Relaxed structures: RhCoPtAl3

One point defect at a time was put into RhCoPtAl3: Al vacancy (next to 4 Pt and 4 Rh); Pt-on-Co antisite; Rh-on-Pt antisite. The perfect cell has 24 atoms. Its lattice was held, and the atoms relaxed.

A neutral Al vacancy (next to 4 Pt and 4 Rh) in RhCoPtAl3 (P4mm), 24-atom cell, spin-polarized, relaxed in PBE (VASP):
{"group": "I4mm", "cell": {"a": 5.996, "c": 17.815}, "sites": [["Al", "2a", 0, 0, 0.0061], ["Al", "2a", 0, 0, 0.1636], ["Al", "2a", 0, 0, 0.5083], ["Al", "2a", 0, 0, 0.6647], ["Al", "2a", 0, 0, 0.829], ["Al", "4b", 0, 0.5, 0.0086], ["Al", "4b", 0, 0.5, 0.1624], ["Al", "4b", 0, 0.5, 0.3291], ["Co", "8c", 0.2499, 0.2499, 0.0834], ["Pt", "8c", 0.248, 0.248, 0.4185], ["Rh", "8c", 0.2489, 0.2489, 0.2477]]}

A neutral Pt-on-Co antisite in RhCoPtAl3 (P4mm), 24-atom cell, spin-polarized, relaxed in PBE (VASP):
{"group": "I4mm", "cell": {"a": 5.996, "c": 17.815}, "sites": [["Al", "8c", 0.2422, 0.2422, 0.7568], ["Al", "8c", 0.2426, 0.2426, 0.9132], ["Al", "8c", 0.25, 0.25, 0.08], ["Co", "2a", 0, 0, 0.8341], ["Co", "4b", 0, 0.5, 0.3337], ["Pt", "2a", 0, 0, 0.1672], ["Pt", "2a", 0, 0, 0.3338], ["Pt", "2a", 0, 0, 0.6644], ["Pt", "4b", 0, 0.5, 0.1698], ["Rh", "2a", 0, 0, 0.0002], ["Rh", "2a", 0, 0, 0.4974], ["Rh", "4b", 0, 0.5, 0.4981]]}

A neutral Rh-on-Pt antisite in RhCoPtAl3 (P4mm), 24-atom cell, spin-polarized, relaxed in PBE (VASP):
{"group": "I4mm", "cell": {"a": 5.996, "c": 17.815}, "sites": [["Al", "8c", 0.2469, 0.2469, 0.7586], ["Al", "8c", 0.2477, 0.2477, 0.5806], ["Al", "8c", 0.2498, 0.2498, 0.4107], ["Co", "2a", 0, 0, 0.3323], ["Co", "2a", 0, 0, 0.8346], ["Co", "4b", 0, 0.5, 0.3337], ["Pt", "2a", 0, 0, 0.169], ["Pt", "4b", 0, 0.5, 0.1691], ["Rh", "2a", 0, 0, 0.4969], ["Rh", "2a", 0, 0, 0.668], ["Rh", "2a", 0, 0, 0.9988], ["Rh", "4b", 0, 0.5, 0.4976]]}
